Computed properties of HfZr4O10 (I4/mmm)

The starting structure is that of ZrO2 (Fm-3m), with 1/5 of the Zr replaced by Hf in one ordered arrangement.

Structure relaxed by PBEsol in the program VASP. Also run on that structure: SCAN (VASP). Relaxed separately: the machine-learned potential SevenNet-l3i5+D3(BJ).

Computing times, on virtual CPUs of a shared server
Method | k-points | One run
PBEsol (VASP) | 7×7×7 | 2.4 min on 2 CPUs
SCAN (VASP) | 7×7×7 | 7.9 min on 2 CPUs
SevenNet-l3i5+D3(BJ) | n/a | 1.6 s on 1 CPU
One run is the wall time to compute the 15-atom cell from scratch, at fixed geometry with those k-points, plus any analysis of its bands, orbitals and charges, which differs between methods.

Tetragonal, I4/mmm (No. 139), with a = 3.576 Å, c = 25.290 Å
O 8g (0, 1/2, 0.1497), 8g (0, 1/2, 0.0494), 4d (0, 1/2, 1/4)
Zr 4e (0, 0, 0.3001), 4e (0, 0, 0.0996)
Hf 2b (0, 0, 1/2)

Hf has 8 O at 2.18 Å; Zr has 8 O at 2.19 Å.

Band gap (eV): PBEsol gives 3.34, SCAN gives 3.92
Formation energy (eV/atom): PBEsol gives −3.541, SevenNet-l3i5+D3(BJ) gives −3.395
Volume per atom (Å³): PBEsol gives 10.78, SevenNet-l3i5+D3(BJ) gives 11.10
Bulk modulus (GPa): SevenNet-l3i5+D3(BJ) gives 240
Harmonic-mean electron mass (m_e): PBEsol gives 0.796, SCAN gives 0.877
Highest TO phonon at Γ (cm⁻¹): PBEsol gives 684, SevenNet-l3i5+D3(BJ) gives 674

In PBEsol the gap is indirect; the valence edge is mainly O p; the conduction edge is mainly Zr d.

At 0 K, PBEsol finds no imaginary vibration at the zone centre, though SevenNet-l3i5+D3(BJ) finds it unstable, with imaginary vibration in a supercell of 60 atoms (down to 209i cm⁻¹).